Relaxed structures: WZrS2Se2

In WZrS2Se2, every Zr atom was replaced by Ti, V or Hf. Each began in the structure of WZrS2Se2, and the atoms and the lattice relaxed within its symmetry.

WVS2Se2 (P3m1), unstable to distortion according to a learned potential, relaxed in r2SCAN+rVV10 (VASP):
{"group": "P3m1", "cell": {"a": 3.252, "c": 12.332}, "sites": [["S", "1b", "1/3", "2/3", 0.0097], ["S", "1c", "2/3", "1/3", 0.2407], ["Se", "1a", 0, 0, 0.7637], ["Se", "1b", "1/3", "2/3", 0.4859], ["V", "1a", 0, 0, 0.1252], ["W", "1c", "2/3", "1/3", 0.6248]]}

WVS2Se2 (P3m1), unstable to distortion according to a learned potential, relaxed in rev-vdW-DF2 (VASP):
{"group": "P3m1", "cell": {"a": 3.233, "c": 12.294}, "sites": [["S", "1b", "1/3", "2/3", 0.008], ["S", "1c", "2/3", "1/3", 0.2428], ["Se", "1a", 0, 0, 0.7666], ["Se", "1b", "1/3", "2/3", 0.4826], ["V", "1a", 0, 0, 0.1254], ["W", "1c", "2/3", "1/3", 0.6246]]}

WTiS2Se2 (P3m1), held on the lattice of WZrS2Se2, relaxed in r2SCAN+rVV10 (VASP):
{"group": "P3m1", "cell": {"a": 3.521, "c": 12.244}, "sites": [["S", "1b", "1/3", "2/3", 0.0131], ["S", "1c", "2/3", "1/3", 0.2378], ["Se", "1a", 0, 0, 0.7534], ["Se", "1b", "1/3", "2/3", 0.4955], ["Ti", "1a", 0, 0, 0.1256], ["W", "1c", "2/3", "1/3", 0.6245]]}

WTiS2Se2 (P3m1), held on the lattice of WZrS2Se2, relaxed in rev-vdW-DF2 (VASP):
{"group": "P3m1", "cell": {"a": 3.494, "c": 12.165}, "sites": [["S", "1b", "1/3", "2/3", 0.0104], ["S", "1c", "2/3", "1/3", 0.2399], ["Se", "1a", 0, 0, 0.7576], ["Se", "1b", "1/3", "2/3", 0.4919], ["Ti", "1a", 0, 0, 0.1254], ["W", "1c", "2/3", "1/3", 0.6248]]}
